Relaxed structures: VS2

Sheets with different numbers of (0001) layers were taken from layered VS2, stacked as in the bulk. Each sheet stands free in vacuum, and its atoms and in-plane lattice relaxed.

A sheet of VS2 (P-3m1), 1 layer, relaxed in r2SCAN+D3(BJ) (VASP):
3
Lattice="3.1783 0 0 -1.5891 2.7525 0 0 0 15.9307" pbc="T T F"
S 1.589 0.917 6.515
V 0 0 7.965
S 0 1.835 9.416

A sheet of VS2 (P-3m1), 1 layer, relaxed in rev-vdW-DF2 (Quantum ESPRESSO):
3
Lattice="3.1615 0 0 -1.5808 2.7379 0 0 0 15.9307" pbc="T T F"
S 1.581 0.913 6.494
V 0 0 7.965
S 0 1.825 9.436

A sheet of VS2 (P-3m1), 1 layer, relaxed in LDA (GPAW):
3
Lattice="3.0888 0 0 -1.5444 2.675 0 0 0 15.9307" pbc="T T F"
S 1.544 0.892 6.498
V 0 0 7.965
S 0 1.783 9.432

A sheet of VS2 (P-3m1), 2 layers, relaxed in r2SCAN+D3(BJ) (VASP):
6
Lattice="3.1756 0 0 -1.5878 2.7502 0 0 0 21.6893" pbc="T T F"
S 1.588 0.917 6.489
V 0 0 7.946
S 0 1.833 9.388
S 1.588 0.917 12.301
V 0 0 13.743
S 0 1.833 15.2

A sheet of VS2 (P-3m1), 2 layers, relaxed in rev-vdW-DF2 (Quantum ESPRESSO):
6
Lattice="3.1625 0 0 -1.5813 2.7388 0 0 0 21.6893" pbc="T T F"
S 1.581 0.913 6.484
V 0 0 7.964
S 0 1.826 9.425
S 1.581 0.913 12.264
V 0 0 13.725
S 0 1.826 15.205

A sheet of VS2 (P-3m1), 2 layers, relaxed in LDA (GPAW):
6
Lattice="3.093 0 0 -1.5465 2.6787 0 0 0 21.6893" pbc="T T F"
S 1.547 0.893 6.602
V 0 0 8.08
S 0 1.786 9.532
S 1.547 0.893 12.158
V 0 0 13.609
S 0 1.786 15.087

A sheet of VS2 (P-3m1), 4 layers, relaxed in r2SCAN+D3(BJ) (VASP):
12
Lattice="3.1757 0 0 -1.5878 2.7502 0 0 0 33.2065" pbc="T T F"
S 1.588 0.917 6.466
V 0 0 7.924
S 0 1.833 9.364
S 1.588 0.917 12.264
V 0 0 13.711
S 0 1.833 15.157
S 1.588 0.917 18.05
V 0 0 19.495
S 0 1.833 20.942
S 1.588 0.917 23.842
V 0 0 25.283
S 0 1.833 26.741

A sheet of VS2 (P-3m1), 4 layers, relaxed in rev-vdW-DF2 (Quantum ESPRESSO):
12
Lattice="3.1654 0 0 -1.5827 2.7413 0 0 0 33.2065" pbc="T T F"
S 1.583 0.914 6.483
V 0 0 7.962
S 0 1.828 9.421
S 1.583 0.914 12.255
V 0 0 13.724
S 0 1.828 15.19
S 1.583 0.914 18.016
V 0 0 19.483
S 0 1.828 20.952
S 1.583 0.914 23.786
V 0 0 25.245
S 0 1.828 26.724

A sheet of VS2 (P-3m1), 4 layers, relaxed in LDA (GPAW):
12
Lattice="3.1002 0 0 -1.5501 2.6848 0 0 0 33.2065" pbc="T T F"
S 1.55 0.895 6.832
V 0 0 8.307
S 0 1.79 9.754
S 1.55 0.895 12.377
V 0 0 13.838
S 0 1.79 15.295
S 1.55 0.895 17.911
V 0 0 19.368
S 0 1.79 20.829
S 1.55 0.895 23.452
V 0 0 24.899
S 0 1.79 26.374
